Relaxed structures: Ga2Al3NP4

In Ga2Al3NP4, every Ga atom was replaced by B or In. Each began in the structure of Ga2Al3NP4, and the atoms and the lattice relaxed within its symmetry.

Ga2Al3NP4 (R3m), unstable to distortion according to a learned potential, relaxed in HSE06 (VASP):
{"group": "R3m", "cell": {"a": 3.721, "c": 45.68}, "sites": [["Al", "3a", 0, 0, 0.2069], ["Al", "3a", 0, 0, 0.4], ["Al", "3a", 0, 0, 0.592], ["Ga", "3a", 0, 0, 0.8036], ["Ga", "3a", 0, 0, 0.9962], ["N", "3a", 0, 0, 0.5508], ["P", "3a", 0, 0, 0.1555], ["P", "3a", 0, 0, 0.3483], ["P", "3a", 0, 0, 0.7521], ["P", "3a", 0, 0, 0.9447]]}

B2Al3NP4 (R3m), relaxed in HSE06 (VASP):
{"group": "R3m", "cell": {"a": 3.42, "c": 43.246}, "sites": [["Al", "3a", 0, 0, 0.4061], ["Al", "3a", 0, 0, 0.6006], ["Al", "3a", 0, 0, 0.7955], ["B", "3a", 0, 0, 0.0029], ["B", "3a", 0, 0, 0.1977], ["N", "3a", 0, 0, 0.4498], ["P", "3a", 0, 0, 0.0485], ["P", "3a", 0, 0, 0.2432], ["P", "3a", 0, 0, 0.6555], ["P", "3a", 0, 0, 0.8502]]}

B2Al3NP4 (R3m), relaxed in PBEsol (VASP):
{"group": "R3m", "cell": {"a": 3.411, "c": 43.387}, "sites": [["Al", "3a", 0, 0, 0.4063], ["Al", "3a", 0, 0, 0.6009], ["Al", "3a", 0, 0, 0.7955], ["B", "3a", 0, 0, 0.0029], ["B", "3a", 0, 0, 0.1975], ["N", "3a", 0, 0, 0.45], ["P", "3a", 0, 0, 0.0482], ["P", "3a", 0, 0, 0.2428], ["P", "3a", 0, 0, 0.6556], ["P", "3a", 0, 0, 0.8502]]}

In2Al3NP4 (R3m), unstable to distortion according to a learned potential, relaxed in HSE06 (VASP):
{"group": "R3m", "cell": {"a": 3.846, "c": 47.403}, "sites": [["Al", "3a", 0, 0, 0.2079], ["Al", "3a", 0, 0, 0.4], ["Al", "3a", 0, 0, 0.5909], ["In", "3a", 0, 0, 0.8035], ["In", "3a", 0, 0, 0.995], ["N", "3a", 0, 0, 0.5514], ["P", "3a", 0, 0, 0.1589], ["P", "3a", 0, 0, 0.3506], ["P", "3a", 0, 0, 0.7501], ["P", "3a", 0, 0, 0.9417]]}

In2Al3NP4 (R3m), unstable to distortion according to a learned potential, relaxed in PBEsol (VASP):
{"group": "R3m", "cell": {"a": 3.84, "c": 47.411}, "sites": [["Al", "3a", 0, 0, 0.4092], ["Al", "3a", 0, 0, 0.5999], ["Al", "3a", 0, 0, 0.7919], ["In", "3a", 0, 0, 0.0051], ["In", "3a", 0, 0, 0.1966], ["N", "3a", 0, 0, 0.4489], ["P", "3a", 0, 0, 0.0582], ["P", "3a", 0, 0, 0.2498], ["P", "3a", 0, 0, 0.6493], ["P", "3a", 0, 0, 0.8411]]}

In2Al3NP4 (R3m), unstable to distortion according to a learned potential, relaxed in r2SCAN (VASP):
{"group": "R3m", "cell": {"a": 3.849, "c": 47.467}, "sites": [["Al", "3a", 0, 0, 0.4091], ["Al", "3a", 0, 0, 0.6], ["Al", "3a", 0, 0, 0.7922], ["In", "3a", 0, 0, 0.005], ["In", "3a", 0, 0, 0.1966], ["N", "3a", 0, 0, 0.4486], ["P", "3a", 0, 0, 0.0583], ["P", "3a", 0, 0, 0.25], ["P", "3a", 0, 0, 0.6493], ["P", "3a", 0, 0, 0.8411]]}

In2Al3NP4 (R3m), held on the lattice of Ga2Al3NP4, relaxed in HSE06 (VASP):
{"group": "R3m", "cell": {"a": 3.721, "c": 45.679}, "sites": [["Al", "3a", 0, 0, 0.2084], ["Al", "3a", 0, 0, 0.4003], ["Al", "3a", 0, 0, 0.5907], ["In", "3a", 0, 0, 0.8033], ["In", "3a", 0, 0, 0.9947], ["N", "3a", 0, 0, 0.5506], ["P", "3a", 0, 0, 0.1593], ["P", "3a", 0, 0, 0.3509], ["P", "3a", 0, 0, 0.7501], ["P", "3a", 0, 0, 0.9415]]}

In2Al3NP4 (R3m), held on the lattice of Ga2Al3NP4, relaxed in PBEsol (VASP):
{"group": "R3m", "cell": {"a": 3.716, "c": 45.616}, "sites": [["Al", "3a", 0, 0, 0.2087], ["Al", "3a", 0, 0, 0.4004], ["Al", "3a", 0, 0, 0.5907], ["In", "3a", 0, 0, 0.8033], ["In", "3a", 0, 0, 0.9946], ["N", "3a", 0, 0, 0.5502], ["P", "3a", 0, 0, 0.1594], ["P", "3a", 0, 0, 0.3509], ["P", "3a", 0, 0, 0.7502], ["P", "3a", 0, 0, 0.9416]]}

In2Al3NP4 (R3m), held on the lattice of Ga2Al3NP4, relaxed in r2SCAN (VASP):
{"group": "R3m", "cell": {"a": 3.721, "c": 45.64}, "sites": [["Al", "3a", 0, 0, 0.4092], ["Al", "3a", 0, 0, 0.5996], ["Al", "3a", 0, 0, 0.7916], ["In", "3a", 0, 0, 0.0053], ["In", "3a", 0, 0, 0.1967], ["N", "3a", 0, 0, 0.4494], ["P", "3a", 0, 0, 0.0585], ["P", "3a", 0, 0, 0.25], ["P", "3a", 0, 0, 0.649], ["P", "3a", 0, 0, 0.8407]]}
